Relaxed structures: TaIrCo6

In TaIrCo6, one Ir atom in 4 was replaced by Ni or In. All runs used one cell of 32 atoms, in which the atoms and the lattice relaxed.

TaIrCo6 (P4/mmm), spin-polarized, relaxed in r2SCAN:
{"group": "P4/mmm", "cell": {"a": 3.613, "c": 7.333}, "sites": [["Co", "1c", 0.5, 0.5, 0], ["Co", "1d", 0.5, 0.5, 0.5], ["Co", "4i", 0, 0.5, 0.2568], ["Ir", "1b", 0, 0, 0.5], ["Ta", "1a", 0, 0, 0]]}

TaIrCo6 (P4/mmm), spin-polarized, relaxed in PBEsol:
{"group": "P4/mmm", "cell": {"a": 3.56, "c": 7.192}, "sites": [["Co", "1c", 0.5, 0.5, 0], ["Co", "1d", 0.5, 0.5, 0.5], ["Co", "4i", 0, 0.5, 0.2565], ["Ir", "1b", 0, 0, 0.5], ["Ta", "1a", 0, 0, 0]]}

TaIrCo6 (P4/mmm), spin-polarized, relaxed in r2SCAN+rVV10:
{"group": "P4/mmm", "cell": {"a": 3.602, "c": 7.304}, "sites": [["Co", "1c", 0.5, 0.5, 0], ["Co", "1d", 0.5, 0.5, 0.5], ["Co", "4i", 0, 0.5, 0.2567], ["Ir", "1b", 0, 0, 0.5], ["Ta", "1a", 0, 0, 0]]}

Ni substituting for Ir in TaIrCo6 (P4/mmm), 1 in 4, spin-polarized, relaxed in r2SCAN:
{"group": "I4/mmm", "cell": {"a": 7.199, "c": 14.588}, "sites": [["Co", "8f", 0.25, 0.25, 0.25], ["Co", "8h", 0.245, 0.245, 0], ["Co", "16n", 0, 0.2424, 0.1195], ["Co", "16n", 0, 0.2522, 0.3787], ["Ir", "2b", 0, 0, 0.5], ["Ir", "4c", 0, 0.5, 0], ["Ni", "2a", 0, 0, 0], ["Ta", "4d", 0, 0.5, 0.25], ["Ta", "4e", 0, 0, 0.2526]]}

Ni substituting for Ir in TaIrCo6 (P4/mmm), 1 in 4, spin-polarized, relaxed in PBEsol:
{"group": "I4/mmm", "cell": {"a": 7.115, "c": 14.358}, "sites": [["Co", "8f", 0.25, 0.25, 0.25], ["Co", "8h", 0.2484, 0.2484, 0], ["Co", "16n", 0, 0.2472, 0.1202], ["Co", "16n", 0, 0.2501, 0.3779], ["Ir", "2b", 0, 0, 0.5], ["Ir", "4c", 0, 0.5, 0], ["Ni", "2a", 0, 0, 0], ["Ta", "4d", 0, 0.5, 0.25], ["Ta", "4e", 0, 0, 0.2499]]}

Ni substituting for Ir in TaIrCo6 (P4/mmm), 1 in 4, spin-polarized, relaxed in r2SCAN+rVV10:
{"group": "I4/mmm", "cell": {"a": 7.176, "c": 14.537}, "sites": [["Co", "8f", 0.25, 0.25, 0.25], ["Co", "8h", 0.245, 0.245, 0], ["Co", "16n", 0, 0.2424, 0.1196], ["Co", "16n", 0, 0.2522, 0.3786], ["Ir", "2b", 0, 0, 0.5], ["Ir", "4c", 0, 0.5, 0], ["Ni", "2a", 0, 0, 0], ["Ta", "4d", 0, 0.5, 0.25], ["Ta", "4e", 0, 0, 0.2527]]}

In substituting for Ir in TaIrCo6 (P4/mmm), 1 in 4, spin-polarized, relaxed in r2SCAN:
{"group": "I4/mmm", "cell": {"a": 7.238, "c": 14.727}, "sites": [["Co", "8f", 0.25, 0.25, 0.25], ["Co", "8h", 0.245, 0.245, 0.5], ["Co", "16n", 0, 0.2466, 0.3779], ["Co", "16n", 0, 0.2584, 0.1247], ["In", "2a", 0, 0, 0], ["Ir", "2b", 0, 0, 0.5], ["Ir", "4c", 0, 0.5, 0], ["Ta", "4d", 0, 0.5, 0.25], ["Ta", "4e", 0, 0, 0.2459]]}

In substituting for Ir in TaIrCo6 (P4/mmm), 1 in 4, spin-polarized, relaxed in PBEsol:
{"group": "I4/mmm", "cell": {"a": 7.147, "c": 14.392}, "sites": [["Co", "8f", 0.25, 0.25, 0.25], ["Co", "8h", 0.2433, 0.2433, 0.5], ["Co", "16n", 0, 0.2484, 0.3787], ["Co", "16n", 0, 0.2596, 0.1252], ["In", "2a", 0, 0, 0], ["Ir", "2b", 0, 0, 0.5], ["Ir", "4c", 0, 0.5, 0], ["Ta", "4d", 0, 0.5, 0.25], ["Ta", "4e", 0, 0, 0.2479]]}

In substituting for Ir in TaIrCo6 (P4/mmm), 1 in 4, spin-polarized, relaxed in r2SCAN+rVV10:
{"group": "I4/mmm", "cell": {"a": 7.218, "c": 14.667}, "sites": [["Co", "8f", 0.25, 0.25, 0.25], ["Co", "8h", 0.2452, 0.2452, 0.5], ["Co", "16n", 0, 0.2466, 0.3779], ["Co", "16n", 0, 0.2582, 0.1247], ["In", "2a", 0, 0, 0], ["Ir", "2b", 0, 0, 0.5], ["Ir", "4c", 0, 0.5, 0], ["Ta", "4d", 0, 0.5, 0.25], ["Ta", "4e", 0, 0, 0.246]]}
